Relaxed structures: Hf5S2Se6Te2

One point defect at a time was put into Hf5S2Se6Te2: Se vacancy (site 1 of 6); Te vacancy (site 2 of 2); O interstitial. The perfect cell has 45 atoms. Its lattice was held, and the atoms relaxed.

Hf5S2Se6Te2 (P3m1), relaxed in r2SCAN+D3(BJ):
{"group": "P3m1", "cell": {"a": 3.764, "c": 31.392}, "sites": [["Hf", "1b", "1/3", "2/3", 0.0009], ["Hf", "1b", "1/3", "2/3", 0.214], ["Hf", "1b", "1/3", "2/3", 0.3946], ["Hf", "1b", "1/3", "2/3", 0.5928], ["Hf", "1b", "1/3", "2/3", 0.8053], ["S", "1a", 0, 0, 0.3516], ["S", "1c", "2/3", "1/3", 0.2554], ["Se", "1a", 0, 0, 0.5434], ["Se", "1a", 0, 0, 0.9515], ["Se", "1c", "2/3", "1/3", 0.0505], ["Se", "1c", "2/3", "1/3", 0.4448], ["Se", "1c", "2/3", "1/3", 0.6424], ["Se", "1c", "2/3", "1/3", 0.8533], ["Te", "1a", 0, 0, 0.1539], ["Te", "1a", 0, 0, 0.7456]]}

A neutral Se vacancy (site 1 of 6) in Hf5S2Se6Te2 (P3m1), 45-atom cell, relaxed in r2SCAN+D3(BJ):
{"group": "P31m", "cell": {"a": 6.519, "c": 31.392}, "sites": [["Hf", "3c", 0, 0.6132, 0.9978], ["Hf", "3c", 0, 0.6662, 0.805], ["Hf", "3c", 0, 0.6665, 0.2142], ["Hf", "3c", 0, 0.6667, 0.5931], ["Hf", "3c", 0, 0.6667, 0.3948], ["S", "1a", 0, 0, 0.2556], ["S", "2b", "1/3", "2/3", 0.2555], ["S", "3c", 0, 0.3333, 0.3517], ["Se", "1a", 0, 0, 0.445], ["Se", "1a", 0, 0, 0.6426], ["Se", "1a", 0, 0, 0.8529], ["Se", "2b", "1/3", "2/3", 0.052], ["Se", "2b", "1/3", "2/3", 0.445], ["Se", "2b", "1/3", "2/3", 0.6426], ["Se", "2b", "1/3", "2/3", 0.8534], ["Se", "3c", 0, 0.2998, 0.952], ["Se", "3c", 0, 0.3333, 0.5437], ["Te", "3c", 0, 0.3326, 0.1541], ["Te", "3c", 0, 0.3332, 0.7455]]}

A neutral Se vacancy (site 1 of 6) in Hf5S2Se6Te2 (P3m1), 45-atom cell, relaxed in rVV10:
{"group": "P31m", "cell": {"a": 6.591, "c": 31.345}, "sites": [["Hf", "3c", 0, 0.6138, 0.9982], ["Hf", "3c", 0, 0.666, 0.8051], ["Hf", "3c", 0, 0.6665, 0.2148], ["Hf", "3c", 0, 0.6667, 0.5927], ["Hf", "3c", 0, "2/3", 0.3943], ["S", "1a", 0, 0, 0.2566], ["S", "2b", "1/3", "2/3", 0.2565], ["S", "3c", 0, 0.3333, 0.3508], ["Se", "1a", 0, 0, 0.4457], ["Se", "1a", 0, 0, 0.6434], ["Se", "1a", 0, 0, 0.854], ["Se", "2b", "1/3", "2/3", 0.0536], ["Se", "2b", "1/3", "2/3", 0.4457], ["Se", "2b", "1/3", "2/3", 0.6434], ["Se", "2b", "1/3", "2/3", 0.8546], ["Se", "3c", 0, 0.3011, 0.9512], ["Se", "3c", 0, 0.3333, 0.5423], ["Te", "3c", 0, 0.3321, 0.1532], ["Te", "3c", 0, 0.3331, 0.7444]]}

A neutral Te vacancy (site 2 of 2) in Hf5S2Se6Te2 (P3m1), 45-atom cell, relaxed in r2SCAN+D3(BJ):
{"group": "P31m", "cell": {"a": 6.519, "c": 31.392}, "sites": [["Hf", "3c", 0, 0.3333, 0.3947], ["Hf", "3c", 0, 0.3333, 0.2141], ["Hf", "3c", 0, 0.3334, 0.5927], ["Hf", "3c", 0, 0.3337, 0.0012], ["Hf", "3c", 0, 0.381, 0.807], ["S", "1a", 0, 0, 0.3516], ["S", "2b", "1/3", "2/3", 0.3516], ["S", "3c", 0, 0.6667, 0.2555], ["Se", "1a", 0, 0, 0.5434], ["Se", "1a", 0, 0, 0.9518], ["Se", "2b", "1/3", "2/3", 0.5434], ["Se", "2b", "1/3", "2/3", 0.9515], ["Se", "3c", 0, 0.6667, 0.4448], ["Se", "3c", 0, 0.6667, 0.0506], ["Se", "3c", 0, 0.6671, 0.6424], ["Se", "3c", 0, 0.6959, 0.8527], ["Te", "1a", 0, 0, 0.154], ["Te", "2b", "1/3", "2/3", 0.154], ["Te", "2b", "1/3", "2/3", 0.7435]]}

A neutral Te vacancy (site 2 of 2) in Hf5S2Se6Te2 (P3m1), 45-atom cell, relaxed in rVV10:
{"group": "P31m", "cell": {"a": 6.591, "c": 31.345}, "sites": [["Hf", "3c", 0, 0.3333, 0.3943], ["Hf", "3c", 0, 0.3333, 0.2148], ["Hf", "3c", 0, 0.3335, 0.5925], ["Hf", "3c", 0, 0.3338, 0.0013], ["Hf", "3c", 0, 0.381, 0.8067], ["S", "1a", 0, 0, 0.3508], ["S", "2b", "1/3", "2/3", 0.3508], ["S", "3c", 0, 0.6667, 0.2565], ["Se", "1a", 0, 0, 0.5422], ["Se", "1a", 0, 0, 0.9509], ["Se", "2b", "1/3", "2/3", 0.5422], ["Se", "2b", "1/3", "2/3", 0.9505], ["Se", "3c", 0, 0.6667, 0.4456], ["Se", "3c", 0, 0.6668, 0.0518], ["Se", "3c", 0, 0.6673, 0.6434], ["Se", "3c", 0, 0.6953, 0.8536], ["Te", "1a", 0, 0, 0.1532], ["Te", "2b", "1/3", "2/3", 0.1532], ["Te", "2b", "1/3", "2/3", 0.742]]}

A neutral O interstitial in Hf5S2Se6Te2 (P3m1), 45-atom cell, relaxed in r2SCAN+D3(BJ):
46
Lattice="0 6.5192 0 -5.6458 -3.2596 0 0 0 31.3916" pbc="T T T"
Se -5.422 0.971 1.239
Se -1.662 0.957 1.232
Se -3.52 4.217 1.215
Te -5.337 -1.535 4.024
Te -3.641 0.387 4.955
Te -2.334 3.507 5.214
O -0.301 -0.055 6.522
Hf -0.325 2.005 6.797
Hf -4.191 2.357 7.145
Hf -1.978 -1.028 7.166
S -2.248 1.228 8.32
S -0.22 4.117 8.315
S -4.002 -1.992 8.363
S -3.875 -0.014 11.22
S -0.116 -0.021 11.206
S -1.999 3.246 11.215
Hf -0.113 2.156 12.549
Hf -1.995 -1.104 12.559
Hf -3.877 2.156 12.557
Se -3.878 -2.19 14.123
Se -1.989 1.071 14.123
Se -0.11 4.327 14.123
Se -3.766 -0.051 17.065
Se -1.884 3.209 17.065
Se -0.002 6.468 17.065
Hf -3.764 2.122 18.607
Hf 0 2.122 18.607
Hf -1.882 5.381 18.607
Se -5.644 1.034 20.157
Se -1.88 1.034 20.157
Se -3.762 4.294 20.157
Te -3.66 -0.082 23.228
Te -5.542 3.178 23.228
Te -1.778 3.177 23.228
Hf -5.538 -1.17 25.093
Hf -3.656 2.09 25.093
Hf -1.774 5.349 25.093
Se -5.536 1.003 26.592
Se -1.773 1.003 26.592
Se -3.655 4.263 26.592
Se -3.54 -0.12 29.529
Se -5.421 3.142 29.528
Se -1.652 3.129 29.527
Hf -5.417 -1.204 31.07
Hf -3.543 2.05 31.078
Hf -1.651 5.306 31.067

A neutral O interstitial in Hf5S2Se6Te2 (P3m1), 45-atom cell, relaxed in rVV10:
46
Lattice="0 6.591 0 -5.708 -3.2955 0 0 0 31.3449" pbc="T T T"
Se -5.496 0.993 1.302
Se -1.693 0.976 1.292
Se -3.568 4.272 1.271
Te -5.401 -1.554 4.032
Te -3.63 0.441 4.87
Te -2.347 3.556 5.14
O -0.298 -0.071 6.514
Hf -0.345 2.011 6.834
Hf -1.998 -1.053 7.149
Hf -4.224 2.359 7.118
S -2.282 1.225 8.339
S -0.21 4.152 8.314
S -4.028 -2.028 8.353
S -0.11 -0.027 11.146
S -3.911 -0.021 11.163
S -2.013 3.275 11.158
Hf -2.009 -1.123 12.515
Hf -3.913 2.174 12.512
Hf -0.108 2.172 12.505
Se -3.913 -2.221 14.111
Se -2.004 1.076 14.111
Se -0.104 4.368 14.112
Se -3.805 -0.055 16.995
Se -1.902 3.241 16.995
Se 0 6.536 16.995
Hf -5.705 -1.154 18.568
Hf -3.803 2.142 18.568
Hf -1.9 5.437 18.568
Se -5.703 1.043 20.148
Se -1.898 1.043 20.148
Se -3.8 4.339 20.148
Te -3.708 -0.077 23.169
Te -5.611 3.218 23.169
Te -1.805 3.218 23.169
Hf -5.606 -1.177 25.066
Hf -3.703 2.118 25.067
Hf -1.8 5.413 25.067
Se -5.604 1.02 26.594
Se -1.799 1.02 26.594
Se -3.702 4.315 26.594
Se -3.591 -0.11 29.481
Se -5.492 3.187 29.48
Se -1.683 3.173 29.479
Hf -5.49 -1.205 31.048
Hf -1.68 5.375 31.048
Hf -3.596 2.082 31.063
